Relaxed structures from a DFT study of vanadium (V, which isn't a vacancy) on Ga's site in ZnInGaO4 (R3m)

They can include metastable forms and reference structures, such as a clean host or a free molecule. Learned potentials proposed many of the starting structures, and made any amorphous part.

A periodic cell (Ga8In9O36VZn9, charge +1, net moment 1 μB), relaxed in HSE06:
63
Lattice="-4.966 -8.6013 0 4.966 -8.6013 0 -1.6553 -4.7785 8.5883" pbc="T T T"
O 1.654 -6.692 0.55
O 0.018 -15.286 0.578
O -1.63 -12.407 0.585
O 1.653 -12.426 0.575
O -3.305 -9.563 0.558
O -0.005 -9.591 0.585
O 3.313 -9.578 0.577
O -1.674 -6.688 0.576
O -0.013 -3.811 0.575
O 0.003 -17.207 2.512
Ga -0.009 -15.297 2.524
O -1.66 -14.343 2.506
O 1.662 -14.246 2.521
Ga -1.692 -12.449 2.531
V 1.609 -12.403 2.536
O -3.317 -11.475 2.514
O 0.083 -11.518 2.531
O 3.236 -11.52 2.521
Ga -3.308 -9.56 2.52
Ga 3.309 -9.551 2.524
Ga 0.003 -9.516 2.531
O -1.654 -8.595 2.514
O 1.658 -8.596 2.506
Ga -1.641 -6.687 2.53
Ga 1.653 -6.691 2.52
O 0.005 -5.739 2.501
Ga 0 -3.838 2.53
O -1.655 -18.181 4.456
O -3.313 -15.292 4.471
O 0.019 -15.283 4.456
O -4.975 -12.423 4.468
O -1.626 -12.41 4.46
O 1.66 -12.429 4.475
O -3.302 -9.564 4.468
O 0 -9.593 4.46
O -1.664 -6.685 4.468
In 0.005 -17.207 5.508
In -1.654 -14.334 5.521
In -3.309 -11.469 5.532
In -1.656 -8.605 5.532
In 1.653 -8.605 5.521
In 0 -5.736 5.545
In 1.657 -14.342 5.562
In -0.003 -11.469 5.601
In 3.316 -11.47 5.559
O -1.649 -16.251 6.565
O -3.303 -13.375 6.591
O -0.006 -13.39 6.606
O -4.964 -10.505 6.587
O -1.665 -10.509 6.606
O 1.66 -10.505 6.606
O -3.318 -7.652 6.588
O -0.001 -7.656 6.59
O -1.658 -4.777 6.605
Zn -1.66 -16.247 8.514
Zn -4.964 -10.517 8.546
Zn -3.309 -7.65 8.549
Zn -3.306 -19.111 8.587
Zn -3.312 -13.381 8.571
Zn -0.003 -13.389 8.587
Zn -1.665 -10.51 8.585
Zn -0.002 -7.648 8.571
Zn -1.651 -4.784 8.585

A periodic cell (Ga8In9O36VZn9, net moment 2 μB), relaxed in HSE06:
63
Lattice="-4.966 -8.6013 0 4.966 -8.6013 0 -1.6553 -4.7785 8.5883" pbc="T T T"
O 1.653 -12.426 0.513
O 0 -15.295 0.557
O -1.658 -12.421 0.557
O -3.307 -9.561 0.558
O -0.007 -9.56 0.557
O 3.311 -9.562 0.557
O -1.659 -6.696 0.555
O 1.653 -6.691 0.553
O 0.001 -3.82 0.556
O 0.005 -17.206 2.508
Ga -0.002 -15.3 2.52
O -1.654 -14.337 2.507
O 1.657 -14.345 2.499
Ga -1.66 -12.425 2.52
O -3.308 -11.471 2.516
O -0.003 -11.468 2.499
O 3.319 -11.467 2.505
Ga -3.308 -9.56 2.522
Ga -0.003 -9.554 2.52
Ga 3.317 -9.554 2.52
O -1.654 -8.604 2.516
O 1.657 -8.605 2.507
Ga -1.65 -6.698 2.519
Ga 1.655 -6.692 2.519
O 0.001 -5.736 2.502
Ga 0.009 -3.825 2.52
V 1.657 -12.426 2.578
O -1.654 -18.164 4.471
O -3.312 -15.293 4.467
O 0.005 -15.292 4.47
O -4.97 -12.428 4.471
O -1.648 -12.424 4.473
O 1.655 -12.427 4.542
O -3.311 -9.56 4.473
O 0.001 -9.567 4.473
O -1.657 -6.688 4.47
In -0.001 -17.204 5.542
In -1.657 -14.337 5.535
In -3.311 -11.471 5.535
In -1.655 -8.603 5.533
In 1.654 -8.602 5.535
In 0 -5.736 5.539
In 1.655 -14.343 5.564
In -0.006 -11.467 5.574
In 3.316 -11.467 5.564
O -1.662 -16.245 6.586
O -3.313 -13.379 6.591
O -0.013 -13.388 6.609
O -4.964 -10.516 6.593
O -1.663 -10.509 6.601
O 1.654 -10.5 6.609
O -3.308 -7.648 6.592
O -0.004 -7.646 6.591
O -1.647 -4.785 6.607
Zn -0.001 -19.105 8.572
Zn -1.649 -16.253 8.565
Zn 1.645 -16.256 8.569
Zn -3.313 -13.382 8.566
Zn -0.005 -13.386 8.582
Zn -1.661 -10.512 8.579
Zn 1.656 -10.51 8.583
Zn -0.001 -7.646 8.567
Zn -1.653 -4.783 8.58

A periodic cell (Ga8In9O36VZn9, charge -2, net moment 4 μB), relaxed in HSE06:
63
Lattice="-4.966 -8.6013 0 4.966 -8.6013 0 -1.6553 -4.7785 8.5883" pbc="T T T"
Zn 0.009 -11.474 0.024
Zn 3.311 -11.46 0.004
O 1.67 -12.443 0.416
O -0.026 -15.303 0.537
O -1.669 -12.438 0.541
O 0.004 -9.539 0.539
O 3.303 -9.534 0.536
O -1.64 -6.703 0.537
O 0.014 -3.831 0.538
O -3.309 -9.56 0.556
O 1.648 -6.686 0.552
O 0.004 -17.209 2.501
Ga -0.011 -15.312 2.526
O 1.644 -14.489 2.497
O -1.661 -14.338 2.507
V 1.669 -12.451 2.501
Ga -1.655 -12.42 2.521
O -3.305 -11.463 2.511
O -0.105 -11.402 2.497
O 3.423 -11.385 2.499
Ga -3.313 -9.557 2.529
Ga -0.001 -9.556 2.521
Ga 3.318 -9.542 2.526
O -1.656 -8.613 2.51
O 1.655 -8.592 2.507
Ga -1.656 -6.716 2.518
Ga 1.647 -6.683 2.523
O -0.01 -5.729 2.502
Ga 0.014 -3.808 2.518
O -1.656 -18.133 4.494
O -3.315 -15.289 4.476
O -0.023 -15.307 4.493
O -4.953 -12.438 4.478
O -1.666 -12.441 4.484
O -3.316 -9.554 4.481
O 0.009 -9.538 4.486
O -1.637 -6.698 4.479
O 1.668 -12.439 4.56
In 1.654 -14.339 5.548
In -3.31 -11.471 5.549
In 0.007 -11.472 5.53
In 3.308 -11.469 5.541
In -0.004 -17.203 5.593
In -1.659 -14.34 5.564
In -1.652 -8.603 5.551
In 1.656 -8.597 5.565
In 0 -5.736 5.554
O -1.674 -16.237 6.618
O -3.316 -13.381 6.604
O -0.015 -13.382 6.604
O -4.969 -10.535 6.594
O -1.651 -10.516 6.591
O 1.65 -10.501 6.604
O -3.295 -7.637 6.597
O -0.001 -7.641 6.607
O -1.637 -4.789 6.606
Zn -3.31 -13.388 8.573
Zn -0.003 -13.372 8.569
Zn -4.975 -10.531 8.586
Zn -1.657 -10.513 8.566
Zn 1.648 -10.515 8.57
Zn 0.004 -7.646 8.575
Zn -1.656 -4.783 8.573

A periodic cell (Ga8In9O36VZn9, charge -2, net moment 2 μB), relaxed in HSE06:
63
Lattice="-4.966 -8.6013 0 4.966 -8.6013 0 -1.6553 -4.7785 8.5883" pbc="T T T"
O 1.656 -12.428 0.506
O -3.305 -9.564 0.549
O 1.653 -6.692 0.549
O 0.003 -15.296 0.551
O -1.657 -12.42 0.554
O -0.007 -9.563 0.555
O 3.313 -9.562 0.551
O -1.659 -6.699 0.555
O 0.003 -3.82 0.554
O 0.004 -17.207 2.497
Ga -0.006 -15.302 2.52
O -1.656 -14.337 2.497
O 1.652 -14.343 2.49
Ga -1.663 -12.427 2.52
O -3.309 -11.467 2.507
O 0.001 -11.47 2.485
O 3.314 -11.465 2.49
Ga -3.311 -9.559 2.521
Ga -0.002 -9.552 2.521
Ga 3.315 -9.549 2.52
O -1.657 -8.606 2.508
O 1.655 -8.603 2.499
Ga -1.652 -6.7 2.52
Ga 1.653 -6.69 2.519
O -0.004 -5.734 2.496
Ga 0.008 -3.824 2.519
V 1.658 -12.427 2.579
O -1.654 -18.167 4.47
O -3.313 -15.291 4.467
O 0.006 -15.292 4.471
O -4.972 -12.423 4.467
O -1.647 -12.42 4.47
O 1.653 -12.423 4.542
O -3.312 -9.559 4.471
O -0.001 -9.569 4.471
O -1.661 -6.688 4.469
In -1.657 -14.338 5.545
In -3.312 -11.469 5.543
In -1.658 -8.604 5.544
In 1.657 -8.601 5.544
In 0 -5.733 5.546
In 0 -17.205 5.551
In 1.656 -14.34 5.576
In -0.004 -11.468 5.587
In 3.317 -11.469 5.576
O -1.657 -16.247 6.592
O -3.311 -13.378 6.593
O -0.01 -13.388 6.614
O -4.961 -10.515 6.599
O -1.663 -10.51 6.608
O 1.657 -10.502 6.614
O -3.308 -7.65 6.598
O -0.003 -7.648 6.592
O -1.646 -4.785 6.61
Zn 0.001 -19.105 8.571
Zn -1.645 -16.256 8.567
Zn 1.644 -16.257 8.571
Zn -3.312 -13.384 8.564
Zn -0.004 -13.387 8.585
Zn -1.663 -10.512 8.58
Zn 1.657 -10.511 8.585
Zn 0 -7.647 8.563
Zn -1.651 -4.784 8.58

A periodic cell (Ga8In9O36VZn9, charge +2), relaxed in DD-RSH-CAM:
63
Lattice="-4.966 -8.6013 0 4.966 -8.6013 0 -1.6553 -4.7785 8.5883" pbc="T T T"
Zn -1.654 -14.332 0.002
Zn -4.961 -8.607 0.009
Zn 1.651 -8.608 0.002
Zn -0.012 -5.73 0.006
O 0.033 -15.275 0.605
O -1.625 -12.404 0.599
O -3.309 -9.561 0.572
O -0.004 -9.597 0.6
O 3.31 -9.598 0.605
O -1.689 -6.679 0.613
O 1.654 -6.692 0.556
O -0.028 -3.803 0.613
O 1.652 -12.424 0.658
O -0.003 -17.203 2.51
Ga -0.047 -15.304 2.529
O -1.671 -14.345 2.505
O 1.659 -14.164 2.527
Ga -1.686 -12.46 2.533
O 0.148 -11.557 2.524
O 3.163 -11.561 2.528
O -3.305 -11.478 2.517
Ga -3.306 -9.562 2.522
Ga 0.014 -9.516 2.532
Ga 3.296 -9.514 2.529
O -1.646 -8.604 2.516
O 1.654 -8.586 2.506
Ga -1.604 -6.707 2.54
Ga 1.655 -6.692 2.524
O 0.018 -5.746 2.508
Ga 0.038 -3.862 2.54
V 1.656 -12.427 2.555
O -1.657 -18.203 4.44
O 0.036 -15.271 4.44
O 1.654 -12.425 4.393
O -3.311 -15.293 4.475
O -4.998 -12.409 4.456
O -1.617 -12.405 4.452
O -3.306 -9.562 4.462
O 0 -9.604 4.451
O -1.687 -6.672 4.455
In 0.005 -17.207 5.483
In -1.655 -14.331 5.511
In -3.307 -11.464 5.516
In -1.659 -8.609 5.516
In 1.65 -8.607 5.51
In 0 -5.737 5.536
In 1.653 -14.356 5.579
In -0.023 -11.456 5.602
In 3.325 -11.459 5.579
O -1.64 -16.257 6.548
O -3.308 -13.365 6.575
O 0.008 -13.381 6.583
O -4.961 -10.496 6.58
O -1.675 -10.502 6.603
O 1.66 -10.521 6.584
O -3.323 -7.661 6.58
O -0.013 -7.658 6.575
O -1.675 -4.768 6.588
Zn -1.675 -16.238 8.509
Zn -4.96 -10.531 8.533
Zn -3.294 -7.646 8.533
Zn -3.316 -13.381 8.575
Zn -0.004 -7.644 8.575

A periodic cell (Ga8In9O36VZn9, charge +1, net moment 1 μB), relaxed in DD-RSH-CAM:
63
Lattice="-4.966 -8.6013 0 4.966 -8.6013 0 -1.6553 -4.7785 8.5883" pbc="T T T"
Zn -1.651 -14.333 0.002
Zn -4.962 -8.606 0.001
Zn 1.653 -8.609 0.002
Zn -0.008 -5.732 0.001
O 0.017 -15.286 0.589
O -1.632 -12.408 0.595
O 1.654 -12.426 0.59
O -3.306 -9.562 0.57
O -0.005 -9.589 0.595
O 3.312 -9.578 0.588
O -1.673 -6.688 0.587
O 1.655 -6.692 0.562
O -0.012 -3.812 0.586
O 0.002 -17.206 2.512
Ga -0.012 -15.298 2.529
O -1.661 -14.344 2.506
O 1.662 -14.244 2.52
Ga -1.692 -12.453 2.533
V 1.612 -12.405 2.537
O -3.316 -11.475 2.514
O 0.09 -11.522 2.529
O 3.234 -11.522 2.52
Ga -3.309 -9.56 2.524
Ga 0.005 -9.514 2.533
Ga 3.308 -9.549 2.528
O -1.654 -8.597 2.514
O 1.659 -8.595 2.506
Ga -1.639 -6.688 2.533
Ga 1.653 -6.691 2.524
O 0.006 -5.739 2.502
Ga 0.003 -3.84 2.533
O -1.655 -18.18 4.456
O -3.313 -15.292 4.471
O 0.018 -15.284 4.456
O -4.976 -12.421 4.467
O -1.629 -12.41 4.458
O 1.66 -12.429 4.467
O -3.304 -9.563 4.468
O -0.001 -9.59 4.458
O -1.665 -6.686 4.466
In 0.004 -17.207 5.505
In -1.654 -14.334 5.516
In -3.309 -11.468 5.526
In -1.656 -8.605 5.527
In 1.653 -8.606 5.516
In 0 -5.735 5.537
In 1.657 -14.342 5.554
In -0.004 -11.468 5.589
In 3.316 -11.469 5.552
O -1.65 -16.251 6.558
O -3.304 -13.375 6.58
O -0.004 -13.388 6.593
O -4.966 -10.506 6.579
O -1.664 -10.509 6.595
O 1.659 -10.507 6.593
O -3.318 -7.651 6.579
O -0.002 -7.655 6.58
O -1.66 -4.777 6.593
Zn -1.661 -16.246 8.521
Zn -3.313 -13.381 8.576
Zn -4.964 -10.52 8.551
Zn -3.306 -7.648 8.553
Zn -0.003 -7.646 8.576

A periodic cell (Ga8In9O36VZn9, net moment 2 μB), relaxed in DD-RSH-CAM:
63
Lattice="-4.966 -8.6013 0 4.966 -8.6013 0 -1.6553 -4.7785 8.5883" pbc="T T T"
O 1.653 -12.426 0.537
O -0.003 -15.296 0.563
O -1.66 -12.423 0.563
O -3.307 -9.561 0.568
O -0.005 -9.557 0.563
O 3.311 -9.559 0.563
O -1.656 -6.697 0.563
O 1.653 -6.691 0.564
O 0.004 -3.822 0.563
O 0.005 -17.206 2.506
Ga -0.002 -15.302 2.521
O 1.657 -14.358 2.491
O -1.654 -14.337 2.506
Ga -1.662 -12.424 2.521
O -3.308 -11.47 2.514
O -0.015 -11.462 2.49
O 3.331 -11.461 2.495
Ga -3.308 -9.56 2.525
Ga -0.005 -9.554 2.52
Ga 3.318 -9.553 2.521
O -1.654 -8.604 2.515
O 1.657 -8.605 2.505
Ga -1.651 -6.7 2.521
Ga 1.655 -6.692 2.522
O 0.001 -5.736 2.503
Ga 0.011 -3.824 2.521
V 1.657 -12.426 2.606
O -1.656 -18.165 4.471
O -3.311 -15.293 4.467
O 0.005 -15.291 4.471
O -4.971 -12.427 4.472
O -1.648 -12.425 4.473
O 1.655 -12.427 4.544
O -3.311 -9.559 4.472
O 0.002 -9.566 4.472
O -1.658 -6.688 4.471
In -0.002 -17.204 5.535
In -1.658 -14.337 5.531
In -3.311 -11.471 5.529
In -1.655 -8.603 5.527
In 1.654 -8.602 5.531
In 0 -5.736 5.532
In 1.655 -14.349 5.566
In -0.012 -11.463 5.571
In 3.32 -11.464 5.565
O -1.66 -16.246 6.576
O -3.314 -13.379 6.579
O -0.012 -13.385 6.595
O -4.962 -10.513 6.585
O -1.664 -10.509 6.59
O 1.653 -10.503 6.595
O -3.31 -7.652 6.585
O -0.004 -7.646 6.579
O -1.648 -4.784 6.594
Zn 0 -19.105 8.58
Zn -1.649 -16.253 8.571
Zn 1.645 -16.257 8.578
Zn -3.313 -13.382 8.569
Zn -0.005 -13.384 8.584
Zn -1.66 -10.512 8.584
Zn 1.654 -10.511 8.585
Zn -0.001 -7.645 8.569
Zn -1.652 -4.783 8.582

A periodic cell (Ga8In9O36VZn9, charge -2, net moment 4 μB), relaxed in DD-RSH-CAM:
63
Lattice="-4.966 -8.6013 0 4.966 -8.6013 0 -1.6553 -4.7785 8.5883" pbc="T T T"
Zn 0.007 -11.473 0.024
Zn 3.312 -11.459 0.005
Zn -3.319 -5.752 -0.001
O 1.669 -12.442 0.416
O -0.027 -15.304 0.547
O 3.304 -9.532 0.546
O -1.639 -6.704 0.547
O 0.015 -3.831 0.549
O -1.67 -12.438 0.553
O -3.308 -9.56 0.567
O 0.004 -9.538 0.55
O 1.649 -6.686 0.564
O 0.006 -17.211 2.5
Ga -0.013 -15.318 2.53
O 1.641 -14.506 2.496
O -1.66 -14.337 2.507
Ga -1.659 -12.417 2.525
V 1.673 -12.449 2.51
O -3.306 -11.462 2.51
O -0.114 -11.398 2.495
O 3.438 -11.373 2.498
Ga -3.311 -9.558 2.533
Ga -0.005 -9.555 2.525
Ga 3.32 -9.538 2.529
O -1.657 -8.613 2.509
O 1.653 -8.593 2.507
Ga -1.657 -6.719 2.523
Ga 1.648 -6.684 2.528
O -0.01 -5.73 2.502
Ga 0.015 -3.807 2.522
O -1.657 -18.132 4.494
O -3.315 -15.289 4.475
O -0.024 -15.307 4.493
O -4.952 -12.439 4.478
O -1.666 -12.441 4.484
O -3.315 -9.555 4.481
O 0.009 -9.539 4.486
O -1.636 -6.698 4.48
O 1.667 -12.439 4.58
In 1.654 -14.339 5.542
In -3.31 -11.472 5.541
In 0.007 -11.472 5.527
In 3.308 -11.47 5.536
In -1.651 -8.602 5.543
In 0.001 -5.737 5.546
In -0.005 -17.203 5.582
In -1.66 -14.34 5.556
In 1.655 -8.596 5.556
O -1.674 -16.237 6.604
O -3.316 -13.382 6.593
O -0.017 -13.384 6.595
O -4.968 -10.534 6.581
O -1.653 -10.515 6.581
O 1.651 -10.498 6.595
O -3.296 -7.638 6.584
O -0.001 -7.641 6.597
O -1.635 -4.791 6.597
Zn -3.309 -13.387 8.576
Zn -0.004 -13.372 8.573
Zn -1.657 -10.514 8.57
Zn 1.648 -10.515 8.573
Zn 0.004 -7.646 8.578
Zn -1.655 -4.783 8.576

A periodic cell (Ga8In9O36VZn9, charge -2, net moment 2 μB), relaxed in DD-RSH-CAM:
63
Lattice="-4.966 -8.6013 0 4.966 -8.6013 0 -1.6553 -4.7785 8.5883" pbc="T T T"
O 1.657 -12.428 0.523
O 0.002 -15.297 0.563
O -1.658 -12.422 0.565
O -3.306 -9.563 0.562
O -0.006 -9.561 0.566
O 3.313 -9.561 0.563
O -1.657 -6.699 0.566
O 1.654 -6.692 0.562
O 0.004 -3.821 0.565
O 0.003 -17.206 2.496
Ga -0.007 -15.302 2.524
O 1.653 -14.351 2.486
O -1.656 -14.337 2.495
Ga -1.665 -12.428 2.524
O -3.31 -11.466 2.506
O -0.009 -11.464 2.481
O 3.322 -11.461 2.485
Ga -3.311 -9.559 2.526
Ga -0.003 -9.55 2.525
Ga 3.314 -9.548 2.524
O -1.658 -8.606 2.507
O 1.654 -8.602 2.497
Ga -1.65 -6.7 2.524
Ga 1.653 -6.69 2.524
O -0.002 -5.734 2.494
Ga 0.01 -3.825 2.523
V 1.656 -12.426 2.599
O -1.655 -18.167 4.47
O -3.313 -15.291 4.466
O 0.005 -15.292 4.47
O -4.972 -12.423 4.467
O -1.649 -12.421 4.47
O -3.312 -9.559 4.471
O -0.001 -9.568 4.471
O -1.661 -6.688 4.468
O 1.654 -12.424 4.551
In 0 -17.206 5.542
In -1.658 -14.338 5.538
In -3.313 -11.469 5.536
In -1.658 -8.603 5.537
In 1.657 -8.6 5.537
In 0.001 -5.734 5.537
In 1.657 -14.344 5.57
In -0.007 -11.467 5.578
In 3.32 -11.468 5.57
O -1.655 -16.248 6.582
O -3.311 -13.378 6.582
O -0.009 -13.388 6.602
O -4.961 -10.514 6.59
O -1.663 -10.511 6.596
O 1.657 -10.504 6.601
O -3.31 -7.651 6.588
O -0.003 -7.648 6.58
O -1.646 -4.785 6.599
Zn 0.001 -19.106 8.575
Zn -1.646 -16.255 8.571
Zn 1.646 -16.256 8.575
Zn -3.312 -13.384 8.567
Zn -0.003 -13.386 8.586
Zn -1.661 -10.513 8.582
Zn 1.656 -10.512 8.587
Zn 0 -7.647 8.566
Zn -1.651 -4.784 8.582
